Relaxed structures: Sc3Ag2Ga4

Films of Sc3Ag2Ga4 were cut with (010) or (110) faces. Each has the bulk's composition, and bare surfaces. Indices refer to the conventional cell of the ordered crystal (C2/m). On the hexagonal axes of the simpler crystal in which Ga and Ag aren't told apart, (010) is of the type {11-20} and (110) is of the type {21-31}. The in-plane lattice was held at the bulk's, and all atoms relaxed.

Sc3Ag2Ga4 (C2/m), relaxed in PBEsol:
{"group": "C2/m", "cell": {"a": 9.975, "b": 4.402, "c": 8.189, "beta": 117.36}, "sites": [["Ag", "4i", 0.1138, 0.5, 0.2794], ["Ga", "4i", 0.0418, 0, 0.3763], ["Ga", "4i", 0.2429, 0.5, 0.0739], ["Sc", "2a", 0, 0, 0], ["Sc", "4i", 0.1651, 0.5, 0.6653]]}

The (010) surface of Sc3Ag2Ga4 (C2/m), 8.8 Å film, relaxed in r2SCAN:
36
Lattice="9.7328 0.0131 0 -3.1299 7.6163 0 0 0 19.5968" pbc="T T F"
Ag 8.64 1.11 6.355
Ga 4.632 1.338 6.365
Ga 1.734 1.508 6.391
Ga 4.869 6.121 6.391
Ga 1.971 6.291 6.365
Ag -2.037 6.52 6.355
Sc 6.459 3.636 6.619
Sc 0.144 3.993 6.619
Sc 3.301 3.815 6.677
Sc 3.199 0.011 8.464
Sc 3.404 7.619 8.464
Ga 8.351 2.567 8.567
Ga -1.748 5.063 8.567
Ga 1.437 2.555 8.748
Ga 5.166 5.074 8.748
Sc 0 0 8.761
Ag 5.012 2.464 8.814
Ag 1.591 5.165 8.814
Ga 1.865 1.259 10.849
Ag 8.022 1.363 10.783
Sc 3.301 3.815 10.836
Ag -1.419 6.266 10.783
Ga 4.738 6.37 10.849
Ga 4.683 1.261 11.03
Ga 1.92 6.368 11.03
Sc 0.103 3.804 11.133
Sc 6.5 3.826 11.133
Sc 0 0 12.92
Sc 6.576 0.192 12.978
Sc 0.027 7.437 12.978
Ga 1.567 2.307 13.206
Ga 8.402 2.49 13.232
Ag 4.394 2.718 13.242
Ag 2.209 4.911 13.242
Ga -1.799 5.14 13.232
Ga 5.036 5.323 13.206

The (010) surface of Sc3Ag2Ga4 (C2/m), 8.8 Å film, relaxed in PBEsol:
36
Lattice="9.5633 -0.0001 0 -3.0857 7.5856 0 0 0 19.5968" pbc="T T F"
Ag 8.465 1.095 6.4
Ga 4.586 1.329 6.379
Ga 1.679 1.488 6.387
Ga 4.799 6.098 6.387
Ga 1.891 6.256 6.379
Ag -1.987 6.491 6.4
Sc 6.366 3.626 6.617
Sc 0.111 3.96 6.617
Sc 3.239 3.793 6.691
Sc 3.152 0.023 8.476
Sc 3.326 7.563 8.476
Ga 8.152 2.535 8.589
Ga -1.675 5.051 8.589
Ga 1.424 2.536 8.74
Ga 5.054 5.05 8.74
Sc 0 0 8.8
Ag 4.962 2.458 8.804
Ag 1.516 5.128 8.804
Ag 7.841 1.335 10.792
Sc 3.239 3.793 10.797
Ag -1.363 6.251 10.792
Ga 1.815 1.257 10.856
Ga 4.663 6.328 10.856
Ga 4.65 1.258 11.008
Ga 1.828 6.328 11.008
Sc 0.087 3.77 11.12
Sc 6.39 3.815 11.12
Sc 0 0 12.906
Sc 6.436 0.167 12.98
Sc 0.042 7.418 12.98
Ga 1.56 2.305 13.21
Ga 8.216 2.464 13.218
Ag 4.337 2.698 13.197
Ag 2.14 4.888 13.197
Ga -1.738 5.122 13.218
Ga 4.917 5.28 13.21

The (110) surface of Sc3Ag2Ga4 (C2/m), 11.8 Å film, relaxed in r2SCAN:
27
Lattice="5.5079 -0.0309 0 -2.067 7.5119 0 0 0 23.9207" pbc="T T F"
Ag 2.847 5.806 6.679
Ga 1.186 0.218 6.998
Sc 1.57 3.064 6.988
Ga 4.44 3.612 7.641
Sc 3.815 0.872 7.89
Ga 0.528 5.643 7.897
Ga 0.834 1.538 9.167
Sc 3.469 6.062 9.351
Ag 2.821 3.141 9.628
Ag 0.738 6.801 10.271
Sc 0.022 3.942 10.603
Ga 4.725 0.854 10.966
Ga 2.865 4.403 11.856
Sc 1.916 1.65 11.96
Ga -1.1 6.408 12.065
Ga 4.615 2.414 12.955
Sc 1.743 6.869 13.318
Ag 1.027 4.01 13.65
Ag 1.012 0.158 14.292
Sc 3.804 4.718 14.57
Ga 2.998 1.761 14.754
Sc 0.018 2.427 16.031
Ga 1.237 5.168 16.024
Ga 2.833 7.168 16.28
Sc 2.262 0.235 16.933
Ga 2.646 3.081 16.922
Ag -1.081 5.005 17.242

The (110) surface of Sc3Ag2Ga4 (C2/m), 11.8 Å film, relaxed in PBEsol:
27
Lattice="5.4515 -0.0011 0 -2.0057 7.4301 0 0 0 23.9207" pbc="T T F"
Ag 2.905 5.714 6.728
Ga 1.201 0.188 6.998
Sc 1.625 3.012 7.008
Ga 4.449 3.57 7.667
Sc 3.807 0.85 7.919
Ga 0.608 5.543 7.961
Ga 0.893 1.472 9.183
Sc 3.47 5.998 9.386
Ag 2.85 3.088 9.651
Ag 0.76 6.746 10.284
Sc 0.066 3.893 10.615
Ga 4.662 0.9 10.944
Ga 2.837 4.395 11.838
Sc 1.905 1.644 11.96
Ga -1.032 6.324 12.083
Ga 4.6 2.388 12.977
Sc 1.739 6.826 13.306
Ag 1.045 3.973 13.637
Ag 0.961 0.201 14.27
Sc 3.787 4.72 14.534
Ga 2.917 1.816 14.738
Sc 0.004 2.439 16.001
Ga 1.197 5.176 15.96
Ga 2.808 7.148 16.254
Sc 2.186 0.277 16.913
Ga 2.61 3.101 16.923
Ag -1.1 5.005 17.192
